Relaxed structures: Cu2ZnSnSe4

Biaxial strain was applied to Cu2ZnSnSe4 in the (001) plane. Positive strain is tensile. The atoms and the rest of the lattice relaxed, so that the only stress is the imposed one.

Cu2ZnSnSe4 (I-4), -1% biaxial strain in the (001) plane, relaxed in PBE (VASP):
{"group": "I-4", "cell": {"a": 5.712, "c": 11.672}, "sites": [["Cu", "2a", 0, 0, 0], ["Cu", "2d", 0, 0.5, 0.75], ["Se", "8g", 0.2309, 0.2403, 0.87], ["Sn", "2b", 0, 0, 0.5], ["Zn", "2c", 0, 0.5, 0.25]]}

Cu2ZnSnSe4 (I-4), +1% biaxial strain in the (001) plane, relaxed in PBE (VASP):
{"group": "I-4", "cell": {"a": 5.827, "c": 11.392}, "sites": [["Cu", "2a", 0, 0, 0], ["Cu", "2d", 0, 0.5, 0.75], ["Se", "8g", 0.2321, 0.2409, 0.8697], ["Sn", "2b", 0, 0, 0.5], ["Zn", "2c", 0, 0.5, 0.25]]}

Cu2ZnSnSe4 (I-4), +2% biaxial strain in the (001) plane, relaxed in PBE (VASP):
{"group": "I-4", "cell": {"a": 5.885, "c": 11.252}, "sites": [["Cu", "2a", 0, 0, 0], ["Cu", "2d", 0, 0.5, 0.75], ["Se", "8g", 0.2327, 0.2413, 0.8696], ["Sn", "2b", 0, 0, 0.5], ["Zn", "2c", 0, 0.5, 0.25]]}

Cu2ZnSnSe4 (I-4), +2% biaxial strain in the (001) plane, other dimensions held, relaxed in PBE (VASP):
{"group": "I-4", "cell": {"a": 5.885, "c": 11.531}, "sites": [["Cu", "2a", 0, 0, 0], ["Cu", "2d", 0, 0.5, 0.75], ["Se", "8g", 0.2328, 0.2416, 0.87], ["Sn", "2b", 0, 0, 0.5], ["Zn", "2c", 0, 0.5, 0.25]]}
